CdHg3SeTe3 (R3m)

The starting structure is that of CdHg3Te4 (P-43m), with 1/4 of the Te replaced by Se in one ordered arrangement.

How was it computed?
r2SCAN: meta-GGA DFT (our DFT code), gave the structure
HSE06: hybrid DFT (VASP), at the r2SCAN geometry

Computing times, on virtual CPUs of a shared AMD EPYC server
Method | k-points | One run
r2SCAN (our DFT code) | 4×4×4 | 52 s on 1 CPU
r2SCAN+SOC (our DFT code) | 4×4×4 | 99 s on 2 CPUs
MS-B86bl (VASP) | 4×4×4 | not given
HSE06 (VASP) | 2×2×2 | not given
B3PW91 (VASP) | 2×2×2 | not given
One run is the wall time to compute the 8-atom cell from scratch, at fixed geometry with those k-points, plus any analysis of its bands, orbitals and charges, which differs between methods.

Spin-orbit coupling is left out of the properties listed below, though the crystal holds Hg and Te. For the thermal conductivity, force constants were fitted to randomly displaced supercells, with k-meshes of their own, for the phonons' Boltzmann equation with three-phonon, four-phonon and isotope scattering. The crystal is perfect, ordered and at its 0 K volume, and conduction and scattering by electrons are left out. With r2SCAN or PBEsol, half of about 90 measured crystals came within a fifth and nine in ten within a factor of 2, not counting the softest and most anharmonic, for which no value is given. Heat that tunnels between modes is added, by Wigner's formula. Where a gap was too narrow for Born charges, long-range dipole forces are left out, which in tests changed a value by up to about 10%. Where vibrations are sensitive to thermal motion, as here, PBEsol has typically come out a sixth too low. A random alloy can conduct several times less than an ordered one, and tens of times less if its masses differ widely. A learned potential lacks long-range dipole forces, and is typically 10 to 25% from DFT.

Where are the atoms?
The crystal is trigonal (R3m). Its primitive cell in POSCAR format:
CdHg3SeTe3
1.0
4.5719 2.6396 3.7432
-4.5719 2.6396 3.7432
0 -5.2792 3.7432
Se Cd Te Hg
1 1 3 3
Direct
0.7465 0.7465 0.7465
0.9837 0.9837 0.9837
0.2493 0.7561 0.2493
0.7561 0.2493 0.2493
0.2493 0.2493 0.7561
0.5076 0.9998 0.5076
0.9998 0.5076 0.5076
0.5076 0.5076 0.9998

What is known of its stability?
At 0 K, r2SCAN finds no imaginary vibration at the zone centre.

What does the calculation predict?
Band gap (eV): r2SCAN gives 0.00, HSE06 gives 0.25
Formation energy (eV/atom): r2SCAN gives −0.301
Volume per atom (Å³): r2SCAN gives 33.88
Mean lattice thermal conductivity at 300 K (W/(m K)): r2SCAN gives 0.387

It has no band gap in r2SCAN. PBEsol in our DFT code disagrees on the mean lattice thermal conductivity at 300 K, giving 0.715 W/(m K). The machine-learned potential PET-MAD-S 1.6 disagrees on the mean lattice thermal conductivity at 300 K, giving 0.617 W/(m K).